Relaxed structures: Ni3B2

A uniaxial stress strained Ni3B2 along [001]. Positive strain is tensile. The atoms and the rest of the lattice relaxed, so that the only stress is the imposed one.

Ni3B2 (Immm), relaxed in PBEsol (VASP):
{"group": "Immm", "cell": {"a": 3.074, "b": 4.382, "c": 6.191}, "sites": [["B", "4h", 0, 0.2022, 0.5], ["Ni", "2a", 0, 0, 0], ["Ni", "4j", 0, 0.5, 0.1966]]}

Ni3B2 (Immm), -2% uniaxial strain along [001], relaxed in r2SCAN (VASP):
{"group": "Immm", "cell": {"a": 3.101, "b": 4.389, "c": 6.124}, "sites": [["B", "4h", 0, 0.2018, 0.5], ["Ni", "2a", 0, 0, 0], ["Ni", "4j", 0, 0.5, 0.1977]]}

Ni3B2 (Immm), -2% uniaxial strain along [001], relaxed in PBEsol (VASP):
{"group": "Immm", "cell": {"a": 3.118, "b": 4.372, "c": 6.067}, "sites": [["B", "4h", 0, 0.2032, 0.5], ["Ni", "2a", 0, 0, 0], ["Ni", "4j", 0, 0.5, 0.1982]]}

Ni3B2 (Immm), -1% uniaxial strain along [001], relaxed in r2SCAN (VASP):
{"group": "Immm", "cell": {"a": 3.077, "b": 4.397, "c": 6.186}, "sites": [["B", "4h", 0, 0.2012, 0.5], ["Ni", "2a", 0, 0, 0], ["Ni", "4j", 0, 0.5, 0.1967]]}

Ni3B2 (Immm), -1% uniaxial strain along [001], relaxed in PBEsol (VASP):
{"group": "Immm", "cell": {"a": 3.096, "b": 4.376, "c": 6.129}, "sites": [["B", "4h", 0, 0.2027, 0.5], ["Ni", "2a", 0, 0, 0], ["Ni", "4j", 0, 0.5, 0.1975]]}

Ni3B2 (Immm), +1% uniaxial strain along [001], relaxed in r2SCAN (VASP):
{"group": "Immm", "cell": {"a": 3.027, "b": 4.418, "c": 6.311}, "sites": [["B", "4h", 0, 0.1996, 0.5], ["Ni", "2a", 0, 0, 0], ["Ni", "4j", 0, 0.5, 0.1947]]}

Ni3B2 (Immm), +1% uniaxial strain along [001], relaxed in PBEsol (VASP):
{"group": "Immm", "cell": {"a": 3.049, "b": 4.392, "c": 6.253}, "sites": [["B", "4h", 0, 0.2014, 0.5], ["Ni", "2a", 0, 0, 0], ["Ni", "4j", 0, 0.5, 0.1957]]}

Ni3B2 (Immm), +2% uniaxial strain along [001], relaxed in r2SCAN (VASP):
{"group": "Immm", "cell": {"a": 3.004, "b": 4.428, "c": 6.374}, "sites": [["B", "4h", 0, 0.1989, 0.5], ["Ni", "2a", 0, 0, 0], ["Ni", "4j", 0, 0.5, 0.1938]]}

Ni3B2 (Immm), +2% uniaxial strain along [001], relaxed in PBEsol (VASP):
{"group": "Immm", "cell": {"a": 3.024, "b": 4.403, "c": 6.314}, "sites": [["B", "4h", 0, 0.2006, 0.5], ["Ni", "2a", 0, 0, 0], ["Ni", "4j", 0, 0.5, 0.1948]]}

Ni3B2 (Immm), +2% uniaxial strain along [001], other dimensions held, relaxed in r2SCAN (VASP):
{"group": "Immm", "cell": {"a": 3.052, "b": 4.407, "c": 6.374}, "sites": [["B", "4h", 0, 0.2002, 0.5], ["Ni", "2a", 0, 0, 0], ["Ni", "4j", 0, 0.5, 0.1944]]}

Ni3B2 (Immm), +2% uniaxial strain along [001], other dimensions held, relaxed in PBEsol (VASP):
{"group": "Immm", "cell": {"a": 3.074, "b": 4.381, "c": 6.314}, "sites": [["B", "4h", 0, 0.202, 0.5], ["Ni", "2a", 0, 0, 0], ["Ni", "4j", 0, 0.5, 0.1954]]}
